Relaxed structures: Y3Sc4N7

The amount of Hf in Y3Sc4N7 was varied, by putting it in place of one Y atom (site 1 of 3) in cells of 42 and 28 atoms. In each cell the atoms and the lattice relaxed.

Y3Sc4N7 (R3m), relaxed in PBEsol:
{"group": "R3m", "cell": {"a": 3.281, "c": 56.223}, "sites": [["N", "3a", 0, 0, 0.0715], ["N", "3a", 0, 0, 0.2126], ["N", "3a", 0, 0, 0.3597], ["N", "3a", 0, 0, 0.5008], ["N", "3a", 0, 0, 0.642], ["N", "3a", 0, 0, 0.7891], ["N", "3a", 0, 0, 0.9244], ["Sc", "3a", 0, 0, 0.145], ["Sc", "3a", 0, 0, 0.5684], ["Sc", "3a", 0, 0, 0.7156], ["Sc", "3a", 0, 0, 0.8567], ["Y", "3a", 0, 0, 0.0009], ["Y", "3a", 0, 0, 0.2831], ["Y", "3a", 0, 0, 0.4303]]}

Y3Sc4N7 (R3m), relaxed in r2SCAN+D3(BJ)-ATM:
{"group": "R3m", "cell": {"a": 3.297, "c": 56.524}, "sites": [["N", "3a", 0, 0, 0.0715], ["N", "3a", 0, 0, 0.2126], ["N", "3a", 0, 0, 0.3596], ["N", "3a", 0, 0, 0.5008], ["N", "3a", 0, 0, 0.642], ["N", "3a", 0, 0, 0.789], ["N", "3a", 0, 0, 0.9244], ["Sc", "3a", 0, 0, 0.145], ["Sc", "3a", 0, 0, 0.5684], ["Sc", "3a", 0, 0, 0.7156], ["Sc", "3a", 0, 0, 0.8567], ["Y", "3a", 0, 0, 0.0009], ["Y", "3a", 0, 0, 0.2831], ["Y", "3a", 0, 0, 0.4303]]}

Hf substituting for Y (site 1 of 3) in Y3Sc4N7 (R3m), 11.1% Hf, relaxed in r2SCAN:
42
Lattice="4.9392 2.8508 0.0015 4.9399 -2.8521 0.003 1.6382 -0.9458 -18.787" pbc="T T T"
N 6.502 -1.853 -17.481
N 3.364 -1.85 -17.484
N 4.93 0.862 -17.484
Y 4.931 -2.847 -15.972
Y 3.285 0.004 -15.974
Y 6.577 0.004 -15.972
N 1.641 -0.946 -14.577
N 4.935 -0.948 -14.578
N 8.226 -0.949 -14.574
Sc 3.286 -1.897 -13.261
Sc 6.578 -1.897 -13.26
Sc 4.932 0.954 -13.261
N 4.935 -2.848 -12.007
N 3.289 0.002 -12.009
N 6.58 0.001 -12.007
Sc 4.935 -0.948 -10.714
Sc 8.228 -0.948 -10.713
Sc 6.58 1.903 -10.714
N 3.29 -1.898 -9.44
N 6.582 -1.899 -9.439
N 4.935 0.951 -9.44
Sc 3.29 0.001 -8.167
Sc 6.584 0.001 -8.167
Sc 9.876 0 -8.165
N 8.229 -0.952 -6.87
N 1.645 -0.948 -6.873
N 4.935 -0.948 -6.87
Y 6.583 -1.9 -5.451
Y 8.231 0.947 -5.451
Y 4.94 0.953 -5.453
N 4.938 -2.85 -3.962
N 3.291 0.001 -3.979
N 6.583 0 -3.962
Sc 8.233 -0.971 -2.735
Sc 1.663 -0.941 -2.738
Sc 4.924 -0.942 -2.735
N 6.668 -1.949 -1.392
N 3.294 -1.802 -1.391
N 4.853 0.899 -1.391
Y 6.587 0 -0.051
Hf 3.293 -0.001 -0.037
Y 9.879 -0.002 -0.05

Hf substituting for Y (site 1 of 3) in Y3Sc4N7 (R3m), 11.1% Hf, relaxed in PBEsol:
42
Lattice="4.9026 2.8298 0.0016 4.9032 -2.8309 0.0032 1.6252 -0.9383 -18.6493" pbc="T T T"
N 3.336 -1.837 -17.353
N 4.892 0.86 -17.353
N 6.456 -1.841 -17.349
Y 3.259 0.005 -15.856
Y 6.529 0.006 -15.854
Y 9.796 0.003 -15.853
N 1.628 -0.938 -14.464
N 4.898 -0.941 -14.466
N 8.163 -0.941 -14.461
Sc 3.262 -1.883 -13.162
Sc 6.528 -1.882 -13.161
Sc 4.895 0.947 -13.162
N 4.898 -2.826 -11.917
N 3.264 0.002 -11.919
N 6.531 0.002 -11.917
Sc 4.898 -0.941 -10.635
Sc 8.166 -0.94 -10.634
Sc 6.531 1.889 -10.635
N 3.265 -1.884 -9.372
N 6.532 -1.885 -9.37
N 4.898 0.945 -9.372
Sc 3.265 0.002 -8.109
Sc 6.535 0.002 -8.108
Sc 9.802 0 -8.106
N 1.632 -0.94 -6.827
N 4.898 -0.941 -6.824
N 8.168 -0.944 -6.824
Y 6.534 -1.886 -5.412
Y 4.903 0.946 -5.413
Y 8.169 0.941 -5.412
N 3.266 0.001 -3.95
N 4.901 -2.828 -3.934
N 6.534 0 -3.934
Sc 8.172 -0.959 -2.715
Sc 1.647 -0.936 -2.718
Sc 4.89 -0.937 -2.715
N 6.614 -1.932 -1.387
N 3.27 -1.793 -1.387
N 4.822 0.895 -1.387
Y 6.538 0 -0.05
Hf 3.269 0 -0.038
Y 9.805 -0.002 -0.049

Hf substituting for Y (site 1 of 3) in Y3Sc4N7 (R3m), 11.1% Hf, relaxed in r2SCAN+D3(BJ)-ATM:
42
Lattice="4.9269 2.8437 0.0015 4.9276 -2.845 0.0029 1.6342 -0.9435 -18.7416" pbc="T T T"
N 3.356 -1.845 -17.441
N 6.486 -1.849 -17.437
N 4.918 0.861 -17.441
Y 3.276 0.004 -15.935
Y 6.562 0.005 -15.933
Y 9.846 0.003 -15.931
N 1.637 -0.944 -14.539
N 4.923 -0.946 -14.54
N 8.205 -0.947 -14.537
Sc 3.278 -1.893 -13.228
Sc 6.562 -1.892 -13.227
Sc 4.92 0.951 -13.228
N 4.923 -2.841 -11.977
N 3.281 0.002 -11.979
N 6.564 0.001 -11.977
Sc 4.922 -0.946 -10.688
Sc 8.207 -0.946 -10.687
Sc 6.564 1.898 -10.688
N 3.281 -1.893 -9.418
N 6.565 -1.894 -9.417
N 4.923 0.949 -9.418
Sc 3.282 0.001 -8.148
Sc 6.567 0.002 -8.148
Sc 9.851 0 -8.146
N 1.641 -0.945 -6.858
N 4.922 -0.946 -6.856
N 8.209 -0.949 -6.856
Y 6.567 -1.895 -5.439
Y 8.21 0.945 -5.439
Y 4.928 0.95 -5.44
N 4.926 -2.843 -3.952
N 3.283 0.001 -3.97
N 6.567 0 -3.952
Sc 8.212 -0.967 -2.729
Sc 1.658 -0.94 -2.732
Sc 4.912 -0.94 -2.729
N 6.65 -1.944 -1.39
N 3.286 -1.798 -1.39
N 4.842 0.898 -1.39
Y 6.57 0 -0.051
Hf 3.285 0 -0.038
Y 9.854 -0.002 -0.05

Hf substituting for Y (site 1 of 3) in Y3Sc4N7 (R3m), 16.7% Hf, relaxed in r2SCAN:
28
Lattice="3.2821 0.0001 -0.0002 1.6412 2.8424 -0.0002 -1.6432 -0.9487 37.5918" pbc="T T T"
N 3.282 1.895 1.404
Y 1.641 0.947 2.841
N -0.001 -0.001 4.31
Sc 3.282 1.895 5.565
N 1.64 0.947 6.881
Sc 0 0 8.119
N 3.28 1.894 9.449
Sc 1.641 0.947 10.674
N -0.002 -0.001 12.016
Y 3.281 1.895 13.394
N 1.64 0.947 14.926
Sc -0.002 -0.001 16.114
N 3.281 1.895 17.516
Hf 1.64 0.947 18.748
N -0.001 -0.001 19.976
Y 3.282 1.895 21.551
N 1.641 0.947 22.911
Sc -0.001 -0.001 24.265
N 3.282 1.895 25.477
Sc 1.639 0.946 26.819
N 0 0 28.046
Sc 3.28 1.894 29.375
N 1.641 0.947 30.617
Y -0.002 -0.001 32.102
N 3.281 1.894 33.52
Sc 1.639 0.946 34.823
N -0.001 -0.001 36.091
Y 3.28 1.894 37.543

Hf substituting for Y (site 1 of 3) in Y3Sc4N7 (R3m), 16.7% Hf, relaxed in PBEsol:
28
Lattice="3.2584 0.0001 -0.0003 1.6293 2.8218 -0.0003 -1.6332 -0.9429 37.3138" pbc="T T T"
N 3.258 1.881 1.394
Y 1.629 0.94 2.822
N -0.001 0 4.282
Sc 3.258 1.881 5.525
N 1.628 0.94 6.83
Sc -0.001 -0.001 8.059
N 3.257 1.88 9.377
Sc 1.628 0.94 10.592
N -0.002 -0.001 11.922
Y 3.257 1.88 13.29
N 1.627 0.94 14.815
Sc -0.002 -0.001 15.991
N 3.257 1.88 17.38
Hf 1.627 0.939 18.609
N -0.002 -0.001 19.834
Y 3.257 1.88 21.397
N 1.627 0.94 22.746
Sc -0.002 -0.001 24.091
N 3.256 1.88 25.29
Sc 1.627 0.939 26.623
N -0.002 -0.001 27.839
Sc 3.256 1.88 29.157
N 1.626 0.939 30.388
Y -0.003 -0.002 31.863
N 3.255 1.879 33.273
Sc 1.626 0.939 34.563
N -0.004 -0.002 35.822
Y 3.254 1.879 37.264

Hf substituting for Y (site 1 of 3) in Y3Sc4N7 (R3m), 16.7% Hf, relaxed in r2SCAN+D3(BJ)-ATM:
28
Lattice="3.274 0.0001 -0.0001 1.6371 2.8354 -0.0001 -1.6387 -0.9461 37.5003" pbc="T T T"
N 3.274 1.89 1.401
Y 1.637 0.945 2.836
N -0.001 -0.001 4.302
Sc 3.274 1.89 5.553
N 1.636 0.944 6.865
Sc 0 0 8.1
N 3.272 1.889 9.426
Sc 1.637 0.945 10.648
N -0.002 -0.001 11.986
Y 3.274 1.89 13.362
N 1.636 0.944 14.889
Sc -0.001 -0.001 16.076
N 3.273 1.89 17.471
Hf 1.636 0.944 18.702
N -0.001 -0.001 19.929
Y 3.274 1.89 21.498
N 1.637 0.945 22.858
Sc -0.002 -0.001 24.206
N 3.274 1.89 25.416
Sc 1.635 0.944 26.753
N 0 0 27.977
Sc 3.272 1.889 29.302
N 1.637 0.945 30.541
Y -0.001 -0.001 32.023
N 3.274 1.89 33.438
Sc 1.636 0.944 34.737
N -0.001 0 36.002
Y 3.273 1.889 37.452
